Relaxed structures: Mo4STe7

Sheets with different numbers of (001) layers were taken from layered Mo4STe7, stacked as in the bulk. Indices refer to the conventional cell of the ordered crystal (Pm). Each sheet stands free in vacuum, and its atoms and in-plane lattice relaxed.

A sheet of Mo4STe7 (Pm), 1 layer, relaxed in PBE+D3(BJ) (GPAW):
12
Lattice="3.3948 0 0 0 6.2088 0 0 0 23.4496" pbc="T T F"
Te 0 3.127 6.482
Te 1.697 0.043 6.874
Mo 1.697 2.362 8.437
Mo 0 4.828 8.56
S 0 0.953 9.559
Te 1.697 4.076 10.516
Te 1.697 0.928 12.783
Te 0 4.015 13.48
Mo 0 1.596 14.782
Mo 1.697 5.563 14.991
Te 1.697 3.137 16.379
Te 0 0.003 16.971

A sheet of Mo4STe7 (Pm), 2 layers, relaxed in PBE+D3(BJ) (GPAW):
24
Lattice="3.3997 0 0 0 6.2142 0 0 0 36.6125" pbc="T T F"
Te 0 3.117 6.456
Te 1.7 0.031 6.849
Mo 1.7 2.352 8.411
Mo 0 4.82 8.531
S 0 0.945 9.532
Te 1.7 4.075 10.486
Te 1.7 0.963 12.747
Te 0 4.067 13.45
Mo 0 1.639 14.74
Mo 1.7 5.613 14.964
Te 1.7 3.177 16.315
Te 0 0.066 16.935
Te 0 3.732 19.674
Te 1.7 0.66 20.108
Mo 1.7 2.981 21.634
Mo 0 5.438 21.752
S 0 1.567 22.747
Te 1.7 4.696 23.709
Te 1.7 1.57 25.977
Te 0 4.662 26.676
Mo 0 2.24 27.974
Mo 1.7 6.211 28.184
Te 1.7 3.782 29.571
Te 0 0.647 30.163
